Relaxed structures: La5LuO9

One point defect at a time was put into La5LuO9: O vacancy (site 1 of 9); O vacancy (site 7 of 9); O vacancy (site 8 of 9). The perfect cell has 45 atoms. Its lattice was held, and the atoms relaxed.

La5LuO9 (P3m1), relaxed in PBEsol (VASP):
{"group": "P3m1", "cell": {"a": 3.856, "c": 17.919}, "sites": [["La", "1b", "1/3", "2/3", 0.2446], ["La", "1b", "1/3", "2/3", 0.587], ["La", "1b", "1/3", "2/3", 0.9295], ["La", "1c", "2/3", "1/3", 0.4129], ["La", "1c", "2/3", "1/3", 0.7553], ["Lu", "1c", "2/3", "1/3", 0.0843], ["O", "1a", 0, 0, 0.0075], ["O", "1a", 0, 0, 0.3246], ["O", "1a", 0, 0, 0.6672], ["O", "1b", "1/3", "2/3", 0.1084], ["O", "1b", "1/3", "2/3", 0.4481], ["O", "1b", "1/3", "2/3", 0.7904], ["O", "1c", "2/3", "1/3", 0.2044], ["O", "1c", "2/3", "1/3", 0.5467], ["O", "1c", "2/3", "1/3", 0.8892]]}

A neutral O vacancy (site 1 of 9) in La5LuO9 (P3m1), 45-atom cell, relaxed in PBEsol (VASP):
{"group": "P31m", "cell": {"a": 6.679, "c": 17.919}, "sites": [["La", "1a", 0, 0, 0.0682], ["La", "1a", 0, 0, 0.413], ["La", "1a", 0, 0, 0.7527], ["La", "2b", "1/3", "2/3", 0.0732], ["La", "2b", "1/3", "2/3", 0.4128], ["La", "2b", "1/3", "2/3", 0.7542], ["La", "3c", 0, 0.3317, 0.2456], ["La", "3c", 0, 0.3333, 0.5865], ["Lu", "3c", 0, 0.3543, 0.9162], ["O", "1a", 0, 0, 0.2107], ["O", "1a", 0, 0, 0.5509], ["O", "2b", "1/3", "2/3", 0.2104], ["O", "2b", "1/3", "2/3", 0.5514], ["O", "2b", "1/3", "2/3", 0.8892], ["O", "3c", 0, 0.329, 0.1117], ["O", "3c", 0, 0.3298, 0.7967], ["O", "3c", 0, 0.3336, 0.453], ["O", "3c", 0, 0.6531, 0.9924], ["O", "3c", 0, 0.6616, 0.6752], ["O", "3c", 0, 0.6669, 0.333]]}

A neutral O vacancy (site 7 of 9) in La5LuO9 (P3m1), 45-atom cell, relaxed in PBEsol (VASP):
{"group": "P31m", "cell": {"a": 6.679, "c": 17.919}, "sites": [["La", "1a", 0, 0, 0.0576], ["La", "1a", 0, 0, 0.4083], ["La", "1a", 0, 0, 0.7559], ["La", "2b", "1/3", "2/3", 0.0742], ["La", "2b", "1/3", "2/3", 0.4135], ["La", "2b", "1/3", "2/3", 0.7522], ["La", "3c", 0, 0.331, 0.5861], ["La", "3c", 0, 0.3383, 0.2462], ["Lu", "3c", 0, 0.3459, 0.9143], ["O", "1a", 0, 0, 0.5527], ["O", "1a", 0, 0, 0.9002], ["O", "2b", "1/3", "2/3", 0.2078], ["O", "2b", "1/3", "2/3", 0.5528], ["O", "2b", "1/3", "2/3", 0.8885], ["O", "3c", 0, 0.3135, 0.1143], ["O", "3c", 0, 0.3281, 0.4536], ["O", "3c", 0, 0.3327, 0.7952], ["O", "3c", 0, 0.6447, 0.9939], ["O", "3c", 0, 0.6484, 0.3324], ["O", "3c", 0, 0.6684, 0.6765]]}

A neutral O vacancy (site 8 of 9) in La5LuO9 (P3m1), 45-atom cell, relaxed in PBEsol (VASP):
{"group": "P31m", "cell": {"a": 6.679, "c": 17.919}, "sites": [["La", "1a", 0, 0, 0.2525], ["La", "1a", 0, 0, 0.5878], ["La", "2b", "1/3", "2/3", 0.2434], ["La", "2b", "1/3", "2/3", 0.5882], ["La", "3c", 0, 0.6611, 0.0701], ["La", "3c", 0, 0.6652, 0.414], ["La", "3c", 0, 0.6668, 0.7561], ["Lu", "1a", 0, 0, 0.9158], ["Lu", "2b", "1/3", "2/3", 0.9168], ["O", "1a", 0, 0, 0.4532], ["O", "1a", 0, 0, 0.7945], ["O", "2b", "1/3", "2/3", 0.1116], ["O", "2b", "1/3", "2/3", 0.4536], ["O", "2b", "1/3", "2/3", 0.7965], ["O", "3c", 0, 0.3357, 0.6751], ["O", "3c", 0, 0.3432, 0.3304], ["O", "3c", 0, 0.3545, 0.9932], ["O", "3c", 0, 0.667, 0.5518], ["O", "3c", 0, 0.6727, 0.8924], ["O", "3c", 0, 0.6777, 0.2053]]}
